Crystal record: Pb6Sn2Te5S3 (Cm)

This crystal was modelled from Pb3SnS4 (R-3m; itself made from PbS by substitution) by replacing 62.5% of the S by Te in an ordered pattern.

How was it computed?
VASP relaxed the cell in r2SCAN, with PBE PAW potentials (S, Sn_d, Te, Pb_d), a 450 eV cutoff, Gaussian smearing of 0.02 eV. That geometry also served for the hybrid HSE06 (VASP).

Computing times, on virtual CPUs of a shared Intel Xeon server
Method | k-points | One run
r2SCAN (VASP) | 6×4×6 | not given
r2SCAN (GPAW) | 6×4×6 | 49 min on 8 CPUs
HSE06 (VASP) | 3×2×3 | not given
One run is the wall time to compute the 16-atom cell from scratch, at fixed geometry with those k-points, plus any analysis of its bands, orbitals and charges, which differs between methods.

A machine-learned potential finds that this structure, once disturbed, distorts and gains at least 5 meV per atom. Spin-orbit coupling is left out of the properties listed below, though the crystal holds Pb and Te. The formation energy's elemental references include the S8 molecule.

Where are the atoms?
Monoclinic, Cm (No. 8), with a = 29.206 Å, b = 4.440 Å, c = 7.983 Å, β = 94.8°
Te 2a (0.4399, 0, 0.818), 2a (0.3084, 0, 0.440), 2a (0.8190, 0, 0.960), 2a (0.6870, 0, 0.577), 2a (0.5596, 0, 0.196)
S 2a (0.9441, 0, 0.358), 2a (0.1841, 0, 0.075), 2a (0.0623, 0, 0.726)
Sn 2a (0.0065, 0, 0.962), 2a (0.4933, 0, 0.483)
Pb 2a (0.3810, 0, 0.134), 2a (0.8780, 0, 0.602), 2a (0.2498, 0, 0.748), 2a (0.7411, 0, 0.220), 2a (0.1285, 0, 0.339), 2a (0.6175, 0, 0.862)

What is known of its stability?
At 0 K, the machine-learned potential PET-MAD-S 1.6 finds it unstable against strain.

What does the calculation predict?
Property | r2SCAN | HSE06
Band gap (eV) | 0.48 | 0.64
Formation energy (eV/atom) | −0.469 | n/a
Volume per atom (Å³) | 32.24 | n/a
Harmonic-mean electron mass (m_e) | 0.220 | n/a

In r2SCAN the gap is indirect. PBEsol in the program GPAW disagrees on the band gap, giving 0.15 eV.